Relaxed structures: CoNi2Si6

In CoNi2Si6, every Co atom was replaced by Ru or Ir. Each began in the structure of CoNi2Si6, and the atoms and the lattice relaxed within its symmetry.

RuNi2Si6 (I4/mmm), relaxed in r2SCAN+rVV10 (VASP):
{"group": "I4/mmm", "cell": {"a": 3.826, "c": 16.623}, "sites": [["Ni", "4e", 0, 0, 0.327], ["Ru", "2a", 0, 0, 0], ["Si", "4d", 0, 0.5, 0.25], ["Si", "8g", 0, 0.5, 0.0892]]}

IrNi2Si6 (I4/mmm), relaxed in r2SCAN+rVV10 (VASP):
{"group": "I4/mmm", "cell": {"a": 3.863, "c": 16.47}, "sites": [["Ir", "2a", 0, 0, 0], ["Ni", "4e", 0, 0, 0.3273], ["Si", "4d", 0, 0.5, 0.25], ["Si", "8g", 0, 0.5, 0.09]]}
